Relaxed structures: LiNbO3

In LiNbO3, one Li atom in 6 was replaced by Co or Cd. All runs used one cell of 30 atoms, in which the atoms and the lattice relaxed.

Co substituting for Li in LiNbO3 (C2/m), 1 in 6, spin-polarized, relaxed in PBEsol (VASP):
30
Lattice="1.251 -4.8032 4.7726 1.251 4.8032 4.7726 -6.23 0 4.8649" pbc="T T T"
O 0.273 -2.004 3.684
O 0.285 1.925 3.66
O -2.017 -0.021 3.77
Nb -1.243 -1.545 4.803
Nb -1.243 1.464 4.803
Nb 1.222 3.34 4.812
O -0.468 -0.021 5.836
O -2.758 -2.004 5.923
O -2.77 1.925 5.947
O -0.267 2.85 5.934
O -0.235 -2.832 5.989
O -5.389 -0.034 5.988
Li -1.925 -3.338 7.182
Li -4.358 -1.533 7.236
Li 0.597 -1.418 7.208
Co -4.358 1.402 7.236
Li 0.691 1.466 7.197
Li -1.831 3.385 7.172
O -0.967 -1.953 8.445
O -0.999 1.971 8.39
O -3.503 2.953 8.431
O -3.478 -2.87 8.524
O -3.326 -0.034 8.483
O 1.703 0.027 8.603
Nb -2.545 1.528 9.482
Nb -2.456 -1.463 9.567
Nb -4.92 -3.275 9.762
O -1.686 0.027 10.549
O -3.986 1.934 10.721
O -3.962 -1.85 10.813

Cd substituting for Li in LiNbO3 (C2/m), 1 in 6, relaxed in PBEsol (VASP):
30
Lattice="1.5039 -4.8314 5.1436 1.5039 4.8314 5.1436 -6.0783 0 4.8707" pbc="T T T"
O 0.479 -1.958 3.897
O 0.465 2.052 3.916
O -1.762 0.036 4.019
Nb 1.475 -3.295 5.067
Nb -1.023 -1.468 5.053
Nb -1.023 1.541 5.053
O -5.336 0.04 5.902
O -0.285 0.036 6.086
O 0.008 -2.766 6.248
O -2.526 -1.958 6.208
O -2.512 2.052 6.189
O 0.017 2.824 6.272
Li -4.063 -1.856 7.488
Cd -4.063 1.047 7.488
Li -1.491 -3.143 7.591
Li -1.551 3.205 7.595
Li 1.008 -1.627 7.654
Li 0.948 1.688 7.658
O -3.068 -2.815 8.86
O -3.081 2.805 8.91
O -0.56 -2.007 8.977
O -0.551 2.066 9.001
O -2.79 0.04 9.074
O 2.231 0.017 9.234
Nb -4.564 3.365 10.015
Nb -2.057 -1.466 10.105
Nb -2.018 1.537 10.182
O -3.54 -2.026 11.21
O -1.271 0.017 11.159
O -3.554 2.017 11.26
